Relaxed structures: Ta3WO6

In Ta3WO6, one Ta atom in 12 (site 3 of 3) was replaced by Zr, Mo or Hf. All runs used one cell of 40 atoms, in which the atoms and the lattice relaxed.

Ta3WO6 (R3), relaxed in r2SCAN+rVV10+SOC:
{"group": "R3", "cell": {"a": 4.799, "c": 16.795}, "sites": [["O", "9b", 0.0006, 0.6743, 0.7489], ["O", "9b", 0.007, 0.336, 0.9181], ["Ta", "3a", 0, 0, 0.1632], ["Ta", "3a", 0, 0, 0.3369], ["Ta", "3a", 0, 0, 0.6629], ["W", "3a", 0, 0, 0.836]]}

Ta3WO6 (R3), relaxed in HSE12:
{"group": "R3", "cell": {"a": 4.802, "c": 16.705}, "sites": [["O", "9b", 0.0038, 0.342, 0.4146], ["O", "9b", 0.0086, 0.6681, 0.9183], ["Ta", "3a", 0, 0, 0.3368], ["Ta", "3a", 0, 0, 0.663], ["Ta", "3a", 0, 0, 0.837], ["W", "3a", 0, 0, 0.1642]]}

Zr substituting for Ta (site 3 of 3) in Ta3WO6 (R3), 1 in 12, relaxed in r2SCAN (doubtful: the cells may differ in a second way, such as a distortion that only some of them made, so their differences needn't come from the stated change):
{"group": "R3", "cell": {"a": 9.798, "c": 16.508}, "sites": [["O", "9b", 0.0003, 0.6638, 0.2585], ["O", "9b", 0.0058, 0.1642, 0.2359], ["O", "9b", 0.0088, 0.843, 0.7649], ["O", "9b", 0.0108, 0.3224, 0.4131], ["O", "9b", 0.0164, 0.8238, 0.0812], ["O", "9b", 0.1598, 0.1555, 0.4132], ["O", "9b", 0.1604, 0.001, 0.5874], ["O", "9b", 0.1714, 0.488, 0.5818], ["Ta", "3a", 0, 0, 0.6724], ["Ta", "3a", 0, 0, 0.8469], ["Ta", "9b", 0.0184, 0.5173, 0.1649], ["Ta", "9b", 0.1605, 0.3473, 0.9915], ["Ta", "9b", 0.1776, 0.3565, 0.1705], ["W", "3a", 0, 0, 0.3267], ["W", "9b", 0.0076, 0.4959, 0.3408], ["Zr", "3a", 0, 0, 0.1431]]}

Zr substituting for Ta (site 3 of 3) in Ta3WO6 (R3), 1 in 12, relaxed in PBEsol:
{"group": "R3", "cell": {"a": 9.702, "c": 16.547}, "sites": [["O", "9b", 0.0003, 0.6638, 0.2538], ["O", "9b", 0.0017, 0.1655, 0.586], ["O", "9b", 0.0045, 0.3265, 0.4149], ["O", "9b", 0.0071, 0.1674, 0.242], ["O", "9b", 0.0073, 0.8393, 0.7573], ["O", "9b", 0.0113, 0.8236, 0.0843], ["O", "9b", 0.1608, 0.1597, 0.4137], ["O", "9b", 0.1694, 0.4922, 0.5837], ["Ta", "3a", 0, 0, 0.6689], ["Ta", "3a", 0, 0, 0.8418], ["Ta", "9b", 0.0069, 0.5093, 0.1642], ["Ta", "9b", 0.1648, 0.3414, 0.9937], ["Ta", "9b", 0.1745, 0.8223, 0.1699], ["W", "3a", 0, 0, 0.3298], ["W", "9b", 0.0034, 0.4976, 0.3388], ["Zr", "3a", 0, 0, 0.1525]]}

Zr substituting for Ta (site 3 of 3) in Ta3WO6 (R3), 1 in 12, relaxed in r2SCAN+rVV10+SOC (doubtful: the cells may differ in a second way, such as a distortion that only some of them made, so their differences needn't come from the stated change):
{"group": "R3", "cell": {"a": 9.767, "c": 16.479}, "sites": [["O", "9b", 0.0008, 0.6642, 0.7584], ["O", "9b", 0.0052, 0.1642, 0.736], ["O", "9b", 0.0087, 0.8424, 0.2646], ["O", "9b", 0.0101, 0.3547, 0.5797], ["O", "9b", 0.0158, 0.8233, 0.5813], ["O", "9b", 0.1595, 0.1558, 0.9132], ["O", "9b", 0.1605, 0.0011, 0.0874], ["O", "9b", 0.1711, 0.4883, 0.0819], ["Ta", "3a", 0, 0, 0.1724], ["Ta", "3a", 0, 0, 0.3465], ["Ta", "9b", 0.0179, 0.5168, 0.6649], ["Ta", "9b", 0.1608, 0.3472, 0.4916], ["Ta", "9b", 0.1773, 0.3559, 0.6704], ["W", "3a", 0, 0, 0.8268], ["W", "9b", 0.0075, 0.4961, 0.8408], ["Zr", "3a", 0, 0, 0.6435]]}

Zr substituting for Ta (site 3 of 3) in Ta3WO6 (R3), 1 in 12, relaxed in HSE06 (doubtful: the cells may differ in a second way, such as a distortion that only some of them made, so their differences needn't come from the stated change):
{"group": "R3", "cell": {"a": 9.802, "c": 16.401}, "sites": [["O", "9b", 0.0006, 0.1575, 0.0868], ["O", "9b", 0.0014, 0.6698, 0.0918], ["O", "9b", 0.0056, 0.1632, 0.7347], ["O", "9b", 0.0079, 0.8437, 0.2667], ["O", "9b", 0.0111, 0.3212, 0.9126], ["O", "9b", 0.0188, 0.8253, 0.5822], ["O", "9b", 0.1592, 0.1537, 0.9134], ["O", "9b", 0.1742, 0.4878, 0.0812], ["Ta", "3a", 0, 0, 0.1727], ["Ta", "3a", 0, 0, 0.3477], ["Ta", "9b", 0.0219, 0.5198, 0.6647], ["Ta", "9b", 0.1602, 0.347, 0.4913], ["Ta", "9b", 0.1762, 0.3573, 0.6709], ["W", "3a", 0, 0, 0.826], ["W", "9b", 0.0068, 0.4962, 0.841], ["Zr", "3a", 0, 0, 0.6416]]}

Mo substituting for Ta (site 3 of 3) in Ta3WO6 (R3), 1 in 12, relaxed in r2SCAN (doubtful: the cells may differ in a second way, such as a distortion that only some of them made, so their differences needn't come from the stated change):
{"group": "R3", "cell": {"a": 9.635, "c": 16.812}, "sites": [["Mo", "3a", 0, 0, 0.1657], ["O", "9b", 0.0006, 0.3237, 0.0873], ["O", "9b", 0.0007, 0.1608, 0.2556], ["O", "9b", 0.0008, 0.6597, 0.2408], ["O", "9b", 0.0043, 0.1785, 0.5787], ["O", "9b", 0.0051, 0.1712, 0.9155], ["O", "9b", 0.1603, 0.6742, 0.0955], ["O", "9b", 0.1655, 0.6681, 0.7504], ["O", "9b", 0.1656, 0.1612, 0.7437], ["Ta", "3a", 0, 0, 0.6561], ["Ta", "3a", 0, 0, 0.8327], ["Ta", "9b", 0.0237, 0.509, 0.8396], ["Ta", "9b", 0.1616, 0.8281, 0.9983], ["Ta", "9b", 0.1653, 0.3491, 0.4943], ["W", "3a", 0, 0, 0.3458], ["W", "9b", 0.1658, 0.8308, 0.6667]]}

Mo substituting for Ta (site 3 of 3) in Ta3WO6 (R3), 1 in 12, relaxed in PBEsol:
{"group": "R3", "cell": {"a": 9.587, "c": 16.715}, "sites": [["Mo", "3a", 0, 0, 0.6651], ["O", "9b", 0.0005, 0.1612, 0.7542], ["O", "9b", 0.0017, 0.6609, 0.7449], ["O", "9b", 0.0029, 0.1694, 0.4158], ["O", "9b", 0.0036, 0.1749, 0.0805], ["O", "9b", 0.0089, 0.3405, 0.2521], ["O", "9b", 0.1638, 0.6731, 0.5912], ["O", "9b", 0.1658, 0.164, 0.2458], ["O", "9b", 0.1662, 0.6683, 0.2498], ["Ta", "3a", 0, 0, 0.1588], ["Ta", "3a", 0, 0, 0.3336], ["Ta", "9b", 0.0182, 0.5064, 0.3383], ["Ta", "9b", 0.1636, 0.8301, 0.4979], ["Ta", "9b", 0.1643, 0.3427, 0.9952], ["W", "3a", 0, 0, 0.8428], ["W", "9b", 0.1665, 0.8315, 0.1674]]}

Mo substituting for Ta (site 3 of 3) in Ta3WO6 (R3), 1 in 12, relaxed in r2SCAN+rVV10+SOC (doubtful: the cells may differ in a second way, such as a distortion that only some of them made, so their differences needn't come from the stated change):
{"group": "R3", "cell": {"a": 9.609, "c": 16.779}, "sites": [["Mo", "3a", 0, 0, 0.166], ["O", "9b", 0.0013, 0.1612, 0.2558], ["O", "9b", 0.0013, 0.3247, 0.0881], ["O", "9b", 0.0036, 0.1788, 0.5776], ["O", "9b", 0.0059, 0.1716, 0.9155], ["O", "9b", 0.0074, 0.6738, 0.5747], ["O", "9b", 0.1603, 0.674, 0.0952], ["O", "9b", 0.1656, 0.1621, 0.7435], ["O", "9b", 0.1658, 0.6693, 0.7507], ["Ta", "3a", 0, 0, 0.6556], ["Ta", "3a", 0, 0, 0.8326], ["Ta", "9b", 0.0238, 0.5108, 0.8396], ["Ta", "9b", 0.1625, 0.829, 0.9985], ["Ta", "9b", 0.1675, 0.3507, 0.4942], ["W", "3a", 0, 0, 0.3461], ["W", "9b", 0.167, 0.8323, 0.6666]]}

Mo substituting for Ta (site 3 of 3) in Ta3WO6 (R3), 1 in 12, relaxed in HSE06 (doubtful: the cells may differ in a second way, such as a distortion that only some of them made, so their differences needn't come from the stated change):
{"group": "R3", "cell": {"a": 9.641, "c": 16.705}, "sites": [["Mo", "3a", 0, 0, 0.1665], ["O", "9b", 0.0016, 0.1611, 0.2559], ["O", "9b", 0.0029, 0.181, 0.5764], ["O", "9b", 0.0046, 0.3261, 0.0899], ["O", "9b", 0.0076, 0.1735, 0.9147], ["O", "9b", 0.0091, 0.6749, 0.5741], ["O", "9b", 0.1579, 0.6746, 0.0953], ["O", "9b", 0.1647, 0.1622, 0.7433], ["O", "9b", 0.1657, 0.6701, 0.7515], ["Ta", "3a", 0, 0, 0.655], ["Ta", "3a", 0, 0, 0.8323], ["Ta", "9b", 0.0003, 0.5038, 0.6653], ["Ta", "9b", 0.0259, 0.5142, 0.8401], ["Ta", "9b", 0.1697, 0.3535, 0.4938], ["W", "3a", 0, 0, 0.3464], ["W", "9b", 0.1666, 0.3349, 0.6664]]}

Hf substituting for Ta (site 3 of 3) in Ta3WO6 (R3), 1 in 12, relaxed in r2SCAN (doubtful: the cells may differ in a second way, such as a distortion that only some of them made, so their differences needn't come from the stated change):
{"group": "R3", "cell": {"a": 9.772, "c": 16.569}, "sites": [["Hf", "3a", 0, 0, 0.1462], ["O", "9b", 0.0004, 0.1603, 0.5872], ["O", "9b", 0.0014, 0.6703, 0.5906], ["O", "9b", 0.005, 0.1633, 0.2354], ["O", "9b", 0.0084, 0.8423, 0.7643], ["O", "9b", 0.0091, 0.3233, 0.4131], ["O", "9b", 0.0171, 0.829, 0.0834], ["O", "9b", 0.1601, 0.1556, 0.4135], ["O", "9b", 0.172, 0.4884, 0.5813], ["Ta", "3a", 0, 0, 0.6722], ["Ta", "3a", 0, 0, 0.8461], ["Ta", "9b", 0.0181, 0.5168, 0.1645], ["Ta", "9b", 0.1615, 0.3449, 0.9917], ["Ta", "9b", 0.1771, 0.3574, 0.1706], ["W", "3a", 0, 0, 0.3271], ["W", "9b", 0.0065, 0.4973, 0.3403]]}

Hf substituting for Ta (site 3 of 3) in Ta3WO6 (R3), 1 in 12, relaxed in PBEsol:
{"group": "R3", "cell": {"a": 9.687, "c": 16.586}, "sites": [["Hf", "3a", 0, 0, 0.1534], ["O", "9b", 0.0013, 0.6703, 0.5866], ["O", "9b", 0.003, 0.1663, 0.5862], ["O", "9b", 0.0031, 0.3271, 0.415], ["O", "9b", 0.006, 0.1659, 0.2404], ["O", "9b", 0.007, 0.8384, 0.7571], ["O", "9b", 0.0127, 0.8278, 0.0859], ["O", "9b", 0.1604, 0.1592, 0.4141], ["O", "9b", 0.1696, 0.4924, 0.5835], ["Ta", "3a", 0, 0, 0.6692], ["Ta", "3a", 0, 0, 0.8414], ["Ta", "9b", 0.0065, 0.5086, 0.1641], ["Ta", "9b", 0.1657, 0.3398, 0.9938], ["Ta", "9b", 0.1766, 0.8222, 0.17], ["W", "3a", 0, 0, 0.3297], ["W", "9b", 0.0027, 0.4992, 0.3387]]}

Hf substituting for Ta (site 3 of 3) in Ta3WO6 (R3), 1 in 12, relaxed in r2SCAN+rVV10+SOC (doubtful: the cells may differ in a second way, such as a distortion that only some of them made, so their differences needn't come from the stated change):
{"group": "R3", "cell": {"a": 9.74, "c": 16.541}, "sites": [["Hf", "3a", 0, 0, 0.1469], ["O", "9b", 0.0003, 0.1604, 0.5873], ["O", "9b", 0.0009, 0.67, 0.5903], ["O", "9b", 0.0045, 0.1635, 0.2356], ["O", "9b", 0.0084, 0.8415, 0.7639], ["O", "9b", 0.0091, 0.3519, 0.0798], ["O", "9b", 0.0166, 0.8288, 0.0836], ["O", "9b", 0.16, 0.1559, 0.4135], ["O", "9b", 0.1716, 0.4888, 0.5814], ["Ta", "3a", 0, 0, 0.6722], ["Ta", "3a", 0, 0, 0.8456], ["Ta", "9b", 0.0174, 0.5161, 0.1646], ["Ta", "9b", 0.1617, 0.3444, 0.9919], ["Ta", "9b", 0.1767, 0.3569, 0.1705], ["W", "3a", 0, 0, 0.3272], ["W", "9b", 0.0061, 0.4976, 0.3403]]}

Hf substituting for Ta (site 3 of 3) in Ta3WO6 (R3), 1 in 12, relaxed in HSE06 (doubtful: the cells may differ in a second way, such as a distortion that only some of them made, so their differences needn't come from the stated change):
{"group": "R3", "cell": {"a": 9.78, "c": 16.459}, "sites": [["Hf", "3a", 0, 0, 0.1453], ["O", "9b", 0.0002, 0.6701, 0.5908], ["O", "9b", 0.0016, 0.1583, 0.5866], ["O", "9b", 0.0053, 0.1631, 0.2349], ["O", "9b", 0.0074, 0.8431, 0.766], ["O", "9b", 0.0096, 0.3221, 0.4127], ["O", "9b", 0.019, 0.8297, 0.0837], ["O", "9b", 0.1595, 0.1539, 0.4137], ["O", "9b", 0.1745, 0.4882, 0.5807], ["Ta", "3a", 0, 0, 0.6723], ["Ta", "3a", 0, 0, 0.8468], ["Ta", "9b", 0.0214, 0.5191, 0.1644], ["Ta", "9b", 0.1608, 0.3448, 0.9916], ["Ta", "9b", 0.1761, 0.358, 0.1709], ["W", "3a", 0, 0, 0.3266], ["W", "9b", 0.0061, 0.4974, 0.3405]]}

Hf substituting for Ta (site 3 of 3) in Ta3WO6 (R3), 1 in 12, relaxed in HSE12 (doubtful: the cells may differ in a second way, such as a distortion that only some of them made, so their differences needn't come from the stated change):
{"group": "R3", "cell": {"a": 9.774, "c": 16.43}, "sites": [["Hf", "3a", 0, 0, 0.644], ["O", "9b", 0.0004, 0.6696, 0.0913], ["O", "9b", 0.0019, 0.1572, 0.0862], ["O", "9b", 0.0054, 0.1628, 0.7341], ["O", "9b", 0.007, 0.8437, 0.2671], ["O", "9b", 0.0099, 0.3213, 0.9129], ["O", "9b", 0.0202, 0.8301, 0.5834], ["O", "9b", 0.1597, 0.1534, 0.9138], ["O", "9b", 0.1753, 0.4879, 0.0802], ["Ta", "3a", 0, 0, 0.1724], ["Ta", "3a", 0, 0, 0.3474], ["Ta", "9b", 0.0228, 0.5201, 0.6644], ["Ta", "9b", 0.1597, 0.3455, 0.4913], ["Ta", "9b", 0.176, 0.3587, 0.6712], ["W", "3a", 0, 0, 0.8262], ["W", "9b", 0.0064, 0.497, 0.8407]]}
